Tetragonal Nb8SeS3 from first principles

Nb8SeS3 was built from Nb2Se (P4/nmm) by replacing 75% of the Se by S in an ordered pattern.

The DFT code relaxed the cell in r2SCAN+D3(BJ), with the DFT code's soft PAW datasets, plane waves to 500 eV, Gaussian smearing of 0.1 eV. A copy was also relaxed with the hybrid HSE06+D3(BJ) and rVV10.

Computing times, on virtual CPUs of a shared AMD EPYC server
Method | k-points | One run
r2SCAN+D3(BJ) | 7×7×7 | 1.7 min on 1 CPU
rVV10 | 7×7×7 | 73 s on 1 CPU
r2SCAN | 7×7×7 | 64 s on 1 CPU
HSE06+D3(BJ) | 7×7×7 | 2.9 min on 12 CPUs
One run is the wall time to compute the 12-atom cell from scratch, at fixed geometry with those k-points, plus any analysis of its bands, orbitals and charges, which differs between methods.

The formation energy's elemental references include the S8 molecule. HSE06+D3(BJ): In tests on layered crystals, this functional made a layer's own lattice about 1% too small, and put the layers about 3% too close. HSE06+D3(BJ) tends to make a metal's bands too wide and its moments too large, so a GGA is often nearer to measurement. The density of states is a broadened average over interpolated bands, and can be 20% or more from the value at the Fermi level itself. The k-mesh alone can make changes of about 3% in the density of states, so its trend here is hardly resolved.

The crystal is tetragonal (I4mm). Its primitive cell in extended XYZ format, in Å:
12
Lattice="3.3404 -3.3404 0 3.3404 3.3404 0 -3.3404 0 9.365" pbc="T T T"
S 5.011 0 3.408
S 1.67 0 3.408
S 0 -1.67 5.969
Se 0 1.67 5.746
Nb 5.011 0 0.776
Nb 1.67 0 0.776
Nb 0 -1.67 8.623
Nb 0 1.67 8.61
Nb -1.67 0 6.92
Nb 1.67 0 6.92
Nb 3.34 1.67 2.519
Nb 3.34 -1.67 2.514

Property | r2SCAN+D3(BJ) | HSE06+D3(BJ) | rVV10
Formation energy (eV/atom) | −0.777 | −0.830 | −0.648
Volume per atom (Å³) | 17.42 | 16.20 | 18.48
Bulk modulus (GPa) | n/a | n/a | 84
Density of states within 0.4 eV of E_F (states/eV per atom) | 0.55 | 0.40 | 0.64

It has no band gap in r2SCAN+D3(BJ), and the states at the Fermi level are mainly Nb d. It has none in HSE06+D3(BJ) either. The tight-binding model GFN1-xTB disagrees on the density of states within 0.4 eV of E_F, giving 1.70 states/eV per atom.

Its r2SCAN+D3(BJ) energy of mixing from Nb2Se and Nb2S in the P4/nmm structure is +4 meV/atom.